Relaxed structures: TiFePt2

The outermost plane of Fe on both faces of a (100) film of TiFePt2 was replaced by Mn, Ni or Ru. The film has 16 atoms in its cell. They relaxed, at the in-plane lattice that an earlier step gave it.

A (100) film of TiFePt2, about 8 Å thick ({110} on the underlying tetragonal axes), spin-polarized, relaxed in PBEsol (doubtful):
16
Lattice="7.6206 0 0 0 3.8362 0 0 0 18.7543" pbc="T T F"
Fe 0 1.918 6.476
Pt 1.835 0 6.559
Pt 5.785 0 6.559
Ti 3.81 1.918 6.588
Fe 3.81 0 8.301
Pt 1.893 1.918 8.427
Pt 5.728 1.918 8.427
Ti 0 0 8.458
Pt 1.917 0 10.327
Pt 5.703 0 10.327
Ti 3.81 1.918 10.296
Fe 0 1.918 10.453
Ti 0 0 12.167
Pt 1.975 1.918 12.196
Pt 5.645 1.918 12.196
Fe 3.81 0 12.278

A (100) film of TiFePt2, about 8 Å thick ({110} on the underlying tetragonal axes), with Mn for the outermost Fe, spin-polarized, relaxed in PBEsol (doubtful):
16
Lattice="7.6206 0 0 0 3.8362 0 0 0 18.8017" pbc="T T F"
Mn 0 1.918 6.221
Pt 1.839 0 6.578
Pt 5.782 0 6.578
Ti 3.81 1.918 6.626
Fe 3.81 0 8.334
Ti 0 0 8.506
Pt 1.881 1.918 8.458
Pt 5.74 1.918 8.458
Pt 1.93 0 10.343
Pt 5.691 0 10.343
Ti 3.81 1.918 10.296
Fe 0 1.918 10.468
Ti 0 0 12.176
Pt 1.972 1.918 12.224
Pt 5.649 1.918 12.224
Mn 3.81 0 12.58

A (100) film of TiFePt2, about 8 Å thick ({110} on the underlying tetragonal axes), with Ni for the outermost Fe, spin-polarized, relaxed in PBEsol (doubtful):
16
Lattice="7.6206 0 0 0 3.8362 0 0 0 18.8017" pbc="T T F"
Pt 1.843 0 6.595
Pt 5.777 0 6.595
Ni 0 1.918 6.648
Ti 3.81 1.918 6.631
Fe 3.81 0 8.297
Ti 0 0 8.423
Pt 1.931 1.918 8.459
Pt 5.69 1.918 8.459
Pt 1.88 0 10.343
Pt 5.741 0 10.343
Ti 3.81 1.918 10.379
Fe 0 1.918 10.505
Ti 0 0 12.171
Ni 3.81 0 12.153
Pt 1.967 1.918 12.207
Pt 5.654 1.918 12.207

A (100) film of TiFePt2, about 8 Å thick ({110} on the underlying tetragonal axes), with Ru for the outermost Fe, spin-polarized, relaxed in PBEsol:
16
Lattice="7.6206 0 0 0 3.8362 0 0 0 18.8017" pbc="T T F"
Pt 1.932 0 6.576
Pt 5.688 0 6.576
Ru 0 1.918 6.566
Ti 3.81 1.918 6.564
Ti 0 0 8.315
Fe 3.81 0 8.342
Pt 1.971 1.918 8.46
Pt 5.65 1.918 8.46
Pt 1.839 0 10.342
Pt 5.781 0 10.342
Fe 0 1.918 10.46
Ti 3.81 1.918 10.487
Ti 0 0 12.238
Ru 3.81 0 12.236
Pt 1.878 1.918 12.225
Pt 5.742 1.918 12.225
